Relaxed structures: Cu2ZnGeS2Te2

In Cu2ZnGeS2Te2, one Ge atom in 4 was replaced by Si or Bi. All runs used one cell of 32 atoms, in which the atoms and the lattice relaxed.

Si substituting for Ge in Cu2ZnGeS2Te2 (Fmm2), 1 in 4, relaxed in r2SCAN:
{"group": "Imm2", "cell": {"a": 8.081, "b": 15.813, "c": 11.262}, "sites": [["Cu", "8e", 0.2495, 0.1243, 0.4987], ["Cu", "8e", 0.2496, 0.1238, 0.0022], ["Ge", "2b", 0, 0.5, 0.2163], ["Ge", "4d", 0, 0.2493, 0.7165], ["S", "4d", 0, 0.1146, 0.102], ["S", "4d", 0, 0.1303, 0.5952], ["S", "4d", 0, 0.3689, 0.5968], ["S", "4d", 0, 0.381, 0.095], ["Si", "2a", 0, 0, 0.2138], ["Te", "4c", 0.2445, 0, 0.3509], ["Te", "4c", 0.2481, 0, 0.8558], ["Te", "8e", 0.2497, 0.2508, 0.3574], ["Zn", "2a", 0, 0, 0.7071], ["Zn", "2b", 0, 0.5, 0.7084], ["Zn", "4d", 0, 0.2513, 0.2104]]}

Si substituting for Ge in Cu2ZnGeS2Te2 (Fmm2), 1 in 4, relaxed in PBEsol:
{"group": "Imm2", "cell": {"a": 8.011, "b": 15.706, "c": 11.179}, "sites": [["Cu", "8e", 0.2492, 0.1237, 0.003], ["Cu", "8e", 0.2497, 0.1242, 0.4991], ["Ge", "2b", 0, 0.5, 0.2166], ["Ge", "4d", 0, 0.2492, 0.7169], ["S", "4d", 0, 0.1157, 0.1007], ["S", "4d", 0, 0.1291, 0.5935], ["S", "4d", 0, 0.3701, 0.5954], ["S", "4d", 0, 0.3798, 0.0933], ["Si", "2a", 0, 0, 0.2143], ["Te", "4c", 0.2459, 0, 0.8573], ["Te", "4c", 0.2464, 0, 0.3522], ["Te", "8e", 0.2475, 0.251, 0.3591], ["Zn", "2a", 0, 0, 0.7057], ["Zn", "2b", 0, 0.5, 0.7069], ["Zn", "4d", 0, 0.2511, 0.2089]]}

Si substituting for Ge in Cu2ZnGeS2Te2 (Fmm2), 1 in 4, relaxed in r2SCAN+D3(BJ):
{"group": "Imm2", "cell": {"a": 8.036, "b": 15.703, "c": 11.193}, "sites": [["Cu", "8e", 0.2494, 0.1239, 0.0025], ["Cu", "8e", 0.2496, 0.1242, 0.4991], ["Ge", "2b", 0, 0.5, 0.2166], ["Ge", "4d", 0, 0.2493, 0.7169], ["S", "4d", 0, 0.1149, 0.1018], ["S", "4d", 0, 0.1302, 0.5951], ["S", "4d", 0, 0.369, 0.5967], ["S", "4d", 0, 0.3808, 0.0948], ["Si", "2a", 0, 0, 0.2142], ["Te", "4c", 0.2451, 0, 0.351], ["Te", "4c", 0.2476, 0, 0.8559], ["Te", "8e", 0.249, 0.2508, 0.3574], ["Zn", "2a", 0, 0, 0.7065], ["Zn", "2b", 0, 0.5, 0.7078], ["Zn", "4d", 0, 0.251, 0.2094]]}

Si substituting for Ge in Cu2ZnGeS2Te2 (Fmm2), 1 in 4, relaxed in HSE06:
{"group": "Imm2", "cell": {"a": 8.148, "b": 15.811, "c": 11.356}, "sites": [["Cu", "8e", 0.2494, 0.1239, 0.0019], ["Cu", "8e", 0.2497, 0.124, 0.4986], ["Ge", "2b", 0, 0.5, 0.2165], ["Ge", "4d", 0, 0.2493, 0.7167], ["S", "4d", 0, 0.1134, 0.1032], ["S", "4d", 0, 0.1318, 0.5972], ["S", "4d", 0, 0.3674, 0.5986], ["S", "4d", 0, 0.3824, 0.0971], ["Si", "2a", 0, 0, 0.2139], ["Te", "4c", 0.242, 0, 0.3489], ["Te", "4c", 0.2495, 0.5, 0.3535], ["Te", "8e", 0.2481, 0.2494, 0.855], ["Zn", "2a", 0, 0, 0.7084], ["Zn", "2b", 0, 0.5, 0.7102], ["Zn", "4d", 0, 0.251, 0.2115]]}

Bi substituting for Ge in Cu2ZnGeS2Te2 (Fmm2), 1 in 4, relaxed in r2SCAN:
{"group": "Imm2", "cell": {"a": 8.094, "b": 16.08, "c": 11.439}, "sites": [["Bi", "2a", 0, 0, 0.1829], ["Cu", "8e", 0.2452, 0.3694, 0.4954], ["Cu", "8e", 0.248, 0.1245, 0.5044], ["Ge", "2b", 0, 0.5, 0.2224], ["Ge", "4d", 0, 0.252, 0.719], ["S", "4d", 0, 0.1313, 0.6031], ["S", "4d", 0, 0.1521, 0.0776], ["S", "4d", 0, 0.37, 0.5994], ["S", "4d", 0, 0.3858, 0.1017], ["Te", "4c", 0.2474, 0, 0.8641], ["Te", "4c", 0.2483, 0.5, 0.8647], ["Te", "8e", 0.2432, 0.2454, 0.3543], ["Zn", "2a", 0, 0, 0.7141], ["Zn", "2b", 0, 0.5, 0.7194], ["Zn", "4d", 0, 0.2592, 0.2051]]}

Bi substituting for Ge in Cu2ZnGeS2Te2 (Fmm2), 1 in 4, relaxed in PBEsol:
{"group": "Imm2", "cell": {"a": 8.019, "b": 15.995, "c": 11.32}, "sites": [["Bi", "2a", 0, 0, 0.18], ["Cu", "8e", 0.2449, 0.3698, 0.4961], ["Cu", "8e", 0.2484, 0.1238, 0.5051], ["Ge", "2b", 0, 0.5, 0.2232], ["Ge", "4d", 0, 0.2518, 0.7192], ["S", "4d", 0, 0.1298, 0.6013], ["S", "4d", 0, 0.1528, 0.0765], ["S", "4d", 0, 0.3712, 0.5979], ["S", "4d", 0, 0.3852, 0.0997], ["Te", "4c", 0.2446, 0, 0.8658], ["Te", "4c", 0.2482, 0.5, 0.8645], ["Te", "8e", 0.2415, 0.2452, 0.3566], ["Zn", "2a", 0, 0, 0.7119], ["Zn", "2b", 0, 0.5, 0.7173], ["Zn", "4d", 0, 0.26, 0.2053]]}

Bi substituting for Ge in Cu2ZnGeS2Te2 (Fmm2), 1 in 4, relaxed in r2SCAN+D3(BJ):
{"group": "Imm2", "cell": {"a": 8.044, "b": 15.984, "c": 11.361}, "sites": [["Bi", "2a", 0, 0, 0.1804], ["Cu", "8e", 0.2447, 0.3695, 0.4956], ["Cu", "8e", 0.248, 0.1243, 0.5047], ["Ge", "2b", 0, 0.5, 0.223], ["Ge", "4d", 0, 0.2521, 0.7196], ["S", "4d", 0, 0.1312, 0.6034], ["S", "4d", 0, 0.153, 0.077], ["S", "4d", 0, 0.3703, 0.5997], ["S", "4d", 0, 0.3862, 0.1012], ["Te", "4c", 0.2468, 0, 0.8645], ["Te", "4c", 0.2493, 0.5, 0.864], ["Te", "8e", 0.2424, 0.2452, 0.3546], ["Zn", "2a", 0, 0, 0.7135], ["Zn", "2b", 0, 0.5, 0.7192], ["Zn", "4d", 0, 0.2601, 0.2049]]}

Bi substituting for Ge in Cu2ZnGeS2Te2 (Fmm2), 1 in 4, relaxed in HSE06:
{"group": "Imm2", "cell": {"a": 8.16, "b": 15.963, "c": 11.604}, "sites": [["Bi", "2a", 0, 0, 0.1868], ["Cu", "8e", 0.2443, 0.3685, 0.4948], ["Cu", "8e", 0.2484, 0.125, 0.5059], ["Ge", "2b", 0, 0.5, 0.2225], ["Ge", "4d", 0, 0.2524, 0.7196], ["S", "4d", 0, 0.1331, 0.6059], ["S", "4d", 0, 0.1502, 0.076], ["S", "4d", 0, 0.3686, 0.6017], ["S", "4d", 0, 0.3868, 0.1038], ["Te", "4c", 0.2489, 0.5, 0.3609], ["Te", "4c", 0.249, 0.5, 0.8639], ["Te", "8e", 0.2448, 0.2446, 0.3507], ["Zn", "2a", 0, 0, 0.7164], ["Zn", "2b", 0, 0.5, 0.7214], ["Zn", "4d", 0, 0.2574, 0.204]]}
